Relaxed structures: GaAlAsSb

One point defect at a time was put into strained GaAlAsSb: Al vacancy; As-on-Sb antisite; Sb interstitial. The perfect cell has 36 atoms. Its lattice was held, and the atoms relaxed.

GaAlAsSb (P3m1), under -2% of biaxial strain in the (0001) plane (on the ordered crystal's own axes), relaxed in LDA (VASP):
{"group": "P3m1", "cell": {"a": 4.034, "c": 6.883}, "sites": [["Al", "1a", 0, 0, 0.4861], ["As", "1b", "1/3", "2/3", 0.373], ["Ga", "1b", "1/3", "2/3", 0.0194], ["Sb", "1a", 0, 0, 0.8713]]}

A neutral Al vacancy in GaAlAsSb (P3m1), under -2% of biaxial strain in the (0001) plane (on the ordered crystal's own axes), 36-atom cell, relaxed in LDA (VASP):
{"group": "R3m", "cell": {"a": 12.101, "c": 20.65}, "sites": [["Al", "3a", 0, 0, 0.1715], ["Al", "3a", 0, 0, 0.506], ["Al", "18c", 0.0104, 0.3371, 0.5081], ["As", "9b", 0.1969, 0.0985, 0.8705], ["As", "9b", 0.2212, 0.4423, 0.8741], ["As", "9b", 0.222, 0.444, 0.209], ["Ga", "9b", 0.2066, 0.1033, 0.6596], ["Ga", "9b", 0.2213, 0.4426, 0.991], ["Ga", "9b", 0.2217, 0.4434, 0.6526], ["Sb", "3a", 0, 0, 0.0426], ["Sb", "3a", 0, 0, 0.3767], ["Sb", "3a", 0, 0, 0.7316], ["Sb", "18c", 0.0007, 0.3312, 0.711]]}

A neutral As-on-Sb antisite in GaAlAsSb (P3m1), under -2% of biaxial strain in the (0001) plane (on the ordered crystal's own axes), 36-atom cell, relaxed in LDA (VASP):
{"group": "R3m", "cell": {"a": 12.101, "c": 20.65}, "sites": [["Al", "3a", 0, 0, 0.1716], ["Al", "3a", 0, 0, 0.5053], ["Al", "3a", 0, 0, 0.8298], ["Al", "18c", 0.0012, 0.3335, 0.1717], ["As", "3a", 0, 0, 0.7083], ["As", "9b", 0.2201, 0.11, 0.8731], ["As", "9b", 0.2208, 0.1104, 0.5449], ["As", "9b", 0.2221, 0.1111, 0.2093], ["Ga", "9b", 0.2127, 0.1063, 0.6639], ["Ga", "9b", 0.2202, 0.1101, 0.9915], ["Ga", "9b", 0.2217, 0.1109, 0.3272], ["Sb", "3a", 0, 0, 0.0428], ["Sb", "3a", 0, 0, 0.3771], ["Sb", "18c", 0.0002, 0.3351, 0.3761]]}

A neutral Sb interstitial in GaAlAsSb (P3m1), under -2% of biaxial strain in the (0001) plane (on the ordered crystal's own axes), 36-atom cell, relaxed in LDA (VASP):
37
Lattice="6.0504 3.4932 -6.8835 -6.0504 3.4932 -6.8835 0 6.9863 6.8835" pbc="T T T"
Al -0.116 6.852 -10.322
Ga -2.608 5.803 -8.574
Sb -0.083 6.891 -7.694
Ga -0.209 4.476 -6.809
Ga 4.081 4.578 -6.807
Ga -2.05 8.269 -6.785
Ga 1.965 8.017 -6.582
Ga 0.157 11.801 -6.583
Sb -4.345 5.647 -6.421
As -0.057 4.516 -4.393
As 4.053 4.598 -4.387
As -2.138 7.932 -4.38
As 1.948 8.018 -4.167
As -0.027 11.521 -4.198
As -4.083 4.478 -4.044
Al 2.033 3.352 -3.773
Al -2.022 10.232 -3.563
Al -2 3.393 -3.455
Al -0.102 6.824 -3.516
Al -4.109 6.846 -3.383
Al 3.982 6.866 -3.433
Al 1.971 10.353 -3.416
Sb 1.912 4.726 -1.493
Sb -2.194 10.194 -0.95
Sb -2.04 3.461 -0.817
Sb -0.139 6.911 -0.84
Sb 4.195 7.198 -0.814
Sb 1.964 10.452 -0.797
Sb -4.09 6.853 -0.737
Ga 1.961 8.064 0.069
Ga 0.044 4.394 0.331
Ga -2.101 7.997 0.366
As 2.035 7.97 2.504
As -0.044 4.594 2.748
As -2.044 8.031 2.769
Al 0.037 6.931 3.423
Sb 0.226 7.126 6.07
